Computed properties of Ti2WVO8 (Cmmm)

Ti2WVO8 was built from Hf2WVO8 (Cmmm; itself made from VO2 by substitution) by replacing Hf by Ti.

How was it computed?
Our DFT code relaxed the cell in r2SCAN, with our DFT code's soft PAW datasets, plane waves to 500 eV, Gaussian smearing of 0.1 eV. A copy was also relaxed with PBEsol (our DFT code).

Computing times, on virtual CPUs of a shared Intel Xeon (Granite Rapids) server
Method | k-points | One run
r2SCAN (our DFT code) | 7×7×6 | 2.3 min on 4 CPUs
r2SCAN (VASP) | 7×7×6 | not given
PBEsol (our DFT code) | 7×7×6 | 2 min on 2 CPUs
r2SCAN+rVV10 (our DFT code) | 7×7×6 | 92 s on 4 CPUs
HSE06 (VASP) | 4×4×3 | not given
One run is the wall time to compute the 12-atom cell from scratch, at fixed geometry with those k-points, plus any analysis of its bands, orbitals and charges, which differs between methods.

r2SCAN tends to overstate a metal's moments. The density of states is a broadened average over interpolated bands, and can be 20% or more from the value at the Fermi level itself. Bulk Ti2WVO8 was computed with parallel spins. At its relaxed geometry under PBEsol, the lower of two antiparallel starts ends about 40 meV per magnetic atom lower, so the moment, gap and stability given are not the ground state's. That test may not hold for r2SCAN, which finds much larger moments.

Where are the atoms?
data_Ti2WVO8
_symmetry_space_group_name_H-M 'Cmmm'
_symmetry_Int_Tables_number 65
_cell_length_a 6.523
_cell_length_b 6.603
_cell_length_c 5.939
_cell_angle_alpha 90
_cell_angle_beta 90
_cell_angle_gamma 90
loop_
_atom_site_label
_atom_site_fract_x
_atom_site_fract_y
_atom_site_fract_z
O1 0.2999 0 0
O2 0 0.1989 0.2358
O3 0.3069 0 0.5
V1 0 0 0.5
Ti1 0 0.5 0.258
W1 0 0 0

What does the calculation predict?
Property | Method and value
Formation energy (eV/atom) | r2SCAN gives −2.869, PBEsol gives −2.658
Spin moment per atom (μB) | r2SCAN gives 0.25, PBEsol gives 0.22
Volume per atom (Å³) | r2SCAN gives 10.66, PBEsol gives 10.49
Density of states within 0.4 eV of E_F (states/eV per atom) | r2SCAN gives 0.33, PBEsol gives 0.49

It has no band gap in r2SCAN, and the states at the Fermi level are mainly Ti d, V d and W d.

What is known of its stability?
At 0 K, PBEsol finds no imaginary vibration at the zone centre, though the machine-learned potential SevenNet-l3i5 finds it unstable, with imaginary vibration at the zone centre (down to 95i cm⁻¹).